Relaxed structures: In4PAs3

The amount of Si in In4PAs3 was varied, by putting it in place of one As atom (site 4 of 4) in cells of 32 and 16 atoms. In each cell the atoms and the lattice relaxed.

In4PAs3 (Cm), relaxed in r2SCAN (VASP):
{"group": "Cm", "cell": {"a": 14.838, "b": 8.566, "c": 7.418, "beta": 109.49}, "sites": [["As", "2a", 0.2507, 0, 0.5007], ["As", "2a", 0.4988, 0.5, 0.9978], ["As", "4b", 0.2501, 0.2523, 0.9999], ["As", "4b", 0.5, 0.2486, 0.5002], ["In", "2a", 0.1856, 0.5, 0.1315], ["In", "2a", 0.1874, 0, 0.1219], ["In", "2a", 0.4336, 0.5, 0.6196], ["In", "2a", 0.4393, 0, 0.6347], ["In", "4b", 0.1885, 0.2545, 0.6228], ["In", "4b", 0.4386, 0.2448, 0.1233], ["P", "2a", 0.0012, 0.5, 0.0026], ["P", "2a", 0.2492, 0.5, 0.4989]]}

In4PAs3 (Cm), relaxed in PBE (VASP):
{"group": "Cm", "cell": {"a": 15.018, "b": 8.671, "c": 7.511, "beta": 109.5}, "sites": [["As", "2a", 0.0013, 0, 0.0023], ["As", "2a", 0.2493, 0.5, 0.4994], ["As", "4b", 0, 0.2515, 0.4998], ["As", "4b", 0.25, 0.2475, 0.0002], ["In", "2a", 0.0605, 0.5, 0.3646], ["In", "2a", 0.0667, 0, 0.3806], ["In", "2a", 0.3126, 0.5, 0.8783], ["In", "2a", 0.3146, 0, 0.868], ["In", "4b", 0.0613, 0.2556, 0.8768], ["In", "4b", 0.3114, 0.2452, 0.3773], ["P", "2a", 0.2509, 0, 0.5013], ["P", "2a", 0.4988, 0, 0.9973]]}

Si substituting for As (site 4 of 4) in In4PAs3 (Cm), 8.33% Si, relaxed in r2SCAN (VASP):
32
Lattice="0 -8.5074 0 -4.9507 -4.2537 -7.0089 9.9235 -4.2537 -7.0243" pbc="T T T"
In 3.759 -14.846 -13.172
In 3.759 -10.676 -13.172
As 3.738 -14.868 -10.529
As 0.022 -12.761 -10.521
P 7.436 -12.761 -10.536
As 3.738 -10.654 -10.529
In 6.241 -10.621 -9.674
In 2.443 -8.507 -9.689
In 6.241 -6.394 -9.674
In 2.482 -12.761 -9.57
As 6.212 -10.665 -7.031
As -1.234 -10.625 -7.026
P -4.917 -8.507 -6.992
As 2.483 -8.507 -7.039
As -1.234 -6.389 -7.026
As 6.212 -6.35 -7.031
P 2.496 -4.254 -6.999
In 4.978 -8.507 -6.16
In 1.25 -10.674 -6.141
In -2.509 -8.507 -6.08
In 1.25 -6.341 -6.141
In -2.479 -4.254 -6.074
In 4.908 -4.254 -6.088
As 1.249 -6.357 -3.505
Si -2.45 -4.254 -3.51
P 4.957 -4.254 -3.523
As 1.249 -2.151 -3.505
In -0.05 -8.507 -2.679
In 3.736 -6.341 -2.647
In -0.069 -4.254 -2.562
In 3.736 -2.166 -2.647
As 0.006 -8.507 -0.038

Si substituting for As (site 4 of 4) in In4PAs3 (Cm), 8.33% Si, relaxed in PBE (VASP):
32
Lattice="0 -8.6163 0 -5.0065 -4.3081 -7.0956 10.0305 -4.3081 -7.1079" pbc="T T T"
In 3.8 -15.033 -13.332
In 3.8 -10.816 -13.332
As 3.78 -15.059 -10.657
P 7.513 -12.924 -10.665
As 3.78 -10.79 -10.657
As 0.021 -12.924 -10.65
In 6.315 -10.76 -9.795
In 2.464 -8.616 -9.809
In 6.315 -6.473 -9.795
In 2.511 -12.924 -9.679
As -1.252 -10.762 -7.111
As 6.28 -10.802 -7.12
P -4.974 -8.616 -7.078
As 2.508 -8.616 -7.125
As -1.252 -6.47 -7.111
As 6.28 -6.43 -7.12
P 2.522 -4.308 -7.082
In 1.264 -10.813 -6.216
In -2.54 -8.616 -6.152
In 5.035 -8.616 -6.236
In 1.264 -6.419 -6.216
In 4.958 -4.308 -6.159
In -2.508 -4.308 -6.143
Si -2.48 -4.308 -3.552
P 5.008 -4.308 -3.566
As 1.256 -6.435 -3.547
As 1.256 -2.181 -3.547
In -0.056 -8.616 -2.713
In 3.778 -6.419 -2.679
In 3.778 -2.198 -2.679
In -0.076 -4.308 -2.586
As 0.006 -8.616 -0.039

Si substituting for As (site 4 of 4) in In4PAs3 (Cm), 16.7% Si, relaxed in r2SCAN (VASP):
16
Lattice="-2.4546 0 7.0092 7.3765 -4.2801 0.0045 7.3765 4.2801 0.0045" pbc="T T T"
P 7.391 0 0.031
In 6.159 -2.101 0.873
In 2.467 0 0.92
In 9.803 0 0.938
In 6.159 2.101 0.873
As 6.153 -2.113 3.517
Si 2.463 0 3.495
P 9.816 0 3.509
As 6.153 2.113 3.517
In 12.255 0 4.337
In 8.674 -2.145 4.353
In 8.674 2.145 4.353
In 4.864 0 4.466
As 8.597 -2.124 6.996
As 12.292 0 6.986
As 8.597 2.124 6.996

Si substituting for As (site 4 of 4) in In4PAs3 (Cm), 16.7% Si, relaxed in PBE (VASP):
16
Lattice="-2.4826 0 7.0901 7.4605 -4.3286 0.0045 7.4605 4.3286 0.0045" pbc="T T T"
P 7.475 0 0.031
In 6.23 -2.122 0.883
In 2.497 0 0.937
In 6.23 2.122 0.883
In 9.912 0 0.951
Si 2.491 0 3.536
P 9.927 0 3.548
As 6.223 -2.134 3.558
As 6.223 2.134 3.558
In 8.776 -2.169 4.4
In 12.391 0 4.382
In 8.776 2.169 4.4
In 4.914 0 4.523
As 8.694 -2.149 7.075
As 12.434 0 7.066
As 8.694 2.149 7.075
